HgBa2Ca2Pd3O8 (P4/mmm)

This crystal was derived from HgBa2Ca2Cu3O8 (P4/mmm) by replacing Cu by Pd.

How was it computed?
We optimised the atoms and lattice with plane-wave PBEsol in VASP, keeping the symmetry. We then ran LAK (VASP) on the result. For comparison we relaxed it with the machine-learned potential PET-OMat-S.

Computing times, on virtual CPUs of a shared server
Method | k-points | One run
PBEsol (VASP) | 9×9×2 | 1.9 min on 6 CPUs
LAK (VASP) | 9×9×2 | 10 min on 12 CPUs
PET-OMat-S | n/a | under 1 s on 1 CPU
One run is the wall time to compute the 16-atom cell from scratch, at fixed geometry with those k-points, plus any analysis of its bands, orbitals and charges, which differs between methods.

The density of states is a broadened average over interpolated bands, and can be 20% or more from the value at the Fermi level itself. The orbitals' densities at the program's own Fermi level add up to more than the PBEsol density of states. Two such values in three are over 10% too low, and some by half.

Where are the atoms?
{"space_group": "P4/mmm (No. 123)", "abc_angstrom": [3.966, 3.966, 15.998], "angles": [90, 90, 90], "sites": [["O", "2e", 0, 0.5, 0.5], ["O", "2g", 0, 0, 0.1245], ["O", "4i", 0, 0.5, 0.3001], ["Ca", "2h", 0.5, 0.5, 0.4004], ["Pd", "2g", 0, 0, 0.3191], ["Pd", "1b", 0, 0, 0.5], ["Ba", "2h", 0.5, 0.5, 0.1818], ["Hg", "1a", 0, 0, 0]]}

What is known of its stability?
At 0 K, PET-OMat-S finds it unstable, with imaginary vibration at the zone centre (down to 103i cm⁻¹).

What does the calculation predict?
Property | Method and value
Formation energy (eV/atom) | PBEsol gives −1.666
Volume per atom (Å³) | PBEsol gives 15.73, PET-OMat-S gives 16.57
Bulk modulus (GPa) | PET-OMat-S gives 85
Density of states within 0.4 eV of E_F (states/eV per atom) | PBEsol gives 0.25, LAK gives 0.17

It has no band gap in PBEsol, and the states at the Fermi level are mainly Pd d and O p.